Relaxed structures: Na3N

Films of Na3N with (11-20) faces were cut to different thicknesses. Each has the bulk's composition, and bare surfaces. The in-plane lattice was held at the bulk's, and all atoms relaxed.

The (11-20) surface of Na3N (P6/mmm), 4.4 Å film, relaxed in PBEsol (GPAW):
8
Lattice="4.7186 0 0 0 7.6653 0 0 0 15.2144" pbc="T T F"
Na 0 1.915 6.214
Na 0 5.75 6.214
N 0 0 7.609
Na 2.359 0 7.609
N 0 3.833 7.606
Na 2.359 3.833 7.605
Na 0 1.917 9.001
Na 0 5.748 9.001

The (11-20) surface of Na3N (P6/mmm), 6.6 Å film, relaxed in PBEsol (GPAW):
12
Lattice="4.7186 0 0 0 7.6653 0 0 0 17.4288" pbc="T T F"
Na 0 1.593 6.204
Na 0 6.073 6.204
Na 2.359 3.833 6.466
N 0 3.833 6.73
N 0 0 8.714
Na 2.359 0 8.714
Na 0 2.472 8.714
Na 0 5.193 8.714
N 0 3.833 10.699
Na 2.359 3.833 10.963
Na 0 1.593 11.225
Na 0 6.073 11.225

The (11-20) surface of Na3N (P6/mmm), 8.9 Å film, relaxed in PBEsol (GPAW) (doubtful):
16
Lattice="4.7186 0 0 0 7.6653 0 0 0 19.6433" pbc="T T F"
Na 0 1.914 5.063
Na 0 5.752 5.063
N 0 3.833 6.447
N 0 0 6.455
Na 2.359 0 6.491
Na 2.359 3.833 6.478
Na 0 1.919 7.861
Na 0 5.746 7.861
Na 0 1.913 11.782
Na 0 5.752 11.782
N 0 0 13.197
Na 2.359 0 13.166
N 0 3.833 13.189
Na 2.359 3.833 13.152
Na 0 1.919 14.581
Na 0 5.746 14.581
